Orthorhombic YZr2Ge4 from first principles

This crystal was built from YSc2Si4 (Immm) by replacing Si by Ge, then replacing Sc by Zr.

Structure relaxed by r2SCAN in a DFT program. Also run on that structure: the hybrid HISS+SOC. Relaxed separately: PBEsol and the machine-learned potential PET-OMAD-S.

Computing times, on virtual CPUs of a shared AMD EPYC server
Method | k-points | One run
r2SCAN | 10×10×10 | 2.2 min on 1 CPU
PBEsol | 10×10×10 | 71 s on 1 CPU
r2SCAN+SOC | 10×10×10 | 69 s on 4 CPUs
HISS+SOC | 8×8×8 | 4.8 min on 16 CPUs
HSE06 | 8×8×8 | 65 s on 8 CPUs
PET-OMAD-S | n/a | under 1 s on 1 CPU
One run is the wall time to compute the 7-atom cell from scratch, at fixed geometry with those k-points, plus any analysis of its bands, orbitals and charges, which differs between methods.

HISS+SOC tends to make a metal's bands too wide and its moments too large, so a GGA is often nearer to measurement. HISS is a doubly range-separated hybrid on PBE, with exact exchange only at middle range. The density of states is a broadened average over interpolated bands, and can be 20% or more from the value at the Fermi level itself.

Formation energy (eV/atom): r2SCAN gives −0.705, PBEsol gives −0.726, PET-OMAD-S gives −0.760
Volume per atom (Å³): r2SCAN gives 20.21, PBEsol gives 19.60, PET-OMAD-S gives 19.45
Bulk modulus (GPa): PET-OMAD-S gives 96
Density of states at E_F (states/eV per atom): r2SCAN gives 0.37, PBEsol gives 0.44, HISS+SOC gives 0.29

It has no band gap in r2SCAN, and the states at the Fermi level are mainly Zr d and Ge p. It has none in HISS+SOC or HSE06 either.

At 0 K, PET-OMAD-S finds it unstable, with imaginary vibration in a supercell of 28 atoms (down to 27i cm⁻¹).

The crystal is orthorhombic (Immm). Its primitive cell in fractional coordinates:
a, b, c = 3.799, 3.978, 9.758 Å; α, β, γ = 101.76°, 101.22°, 90°
Ge 0.5722 0.5722 0.1444
Ge 0.4278 0.4278 0.8556
Ge 0.1675 0.6675 0.3349
Ge 0.8325 0.3325 0.6651
Zr 0.3149 0.8149 0.6299
Zr 0.6851 0.1851 0.3701
Y 0 0 0